Relaxed structures: HfPtSe2Te2

In HfPtSe2Te2, every Pt atom was replaced by Mo or Sn. Each began in the structure of HfPtSe2Te2, and the atoms and the lattice relaxed within its symmetry.

HfPtSe2Te2 (P2/m), unstable to distortion according to a learned potential, relaxed in rVV10:
{"group": "P2/m", "cell": {"a": 6.506, "b": 3.897, "c": 6.869, "beta": 109.4}, "sites": [["Hf", "1a", 0, 0, 0], ["Pt", "1e", 0.5, 0.5, 0], ["Se", "2n", 0.2543, 0.5, 0.2355], ["Te", "2m", 0.2651, 0, 0.7317]]}

HfMoSe2Te2 (P2/m), spin-polarized, unstable to distortion according to a learned potential, relaxed in rVV10:
{"group": "P2/m", "cell": {"a": 6.381, "b": 3.677, "c": 6.622, "beta": 93.1}, "sites": [["Hf", "1a", 0, 0, 0], ["Mo", "1e", 0.5, 0.5, 0], ["Se", "2n", 0.184, 0.5, 0.2442], ["Te", "2m", 0.3282, 0, 0.7182]]}

HfSnSe2Te2 (P2/m), held on the lattice of HfPtSe2Te2, relaxed in rVV10:
{"group": "P2/m", "cell": {"a": 6.508, "b": 3.897, "c": 6.87, "beta": 109.45}, "sites": [["Hf", "1a", 0, 0, 0], ["Se", "2n", 0.2331, 0.5, 0.2458], ["Sn", "1e", 0.5, 0.5, 0], ["Te", "2m", 0.2314, 0, 0.7031]]}
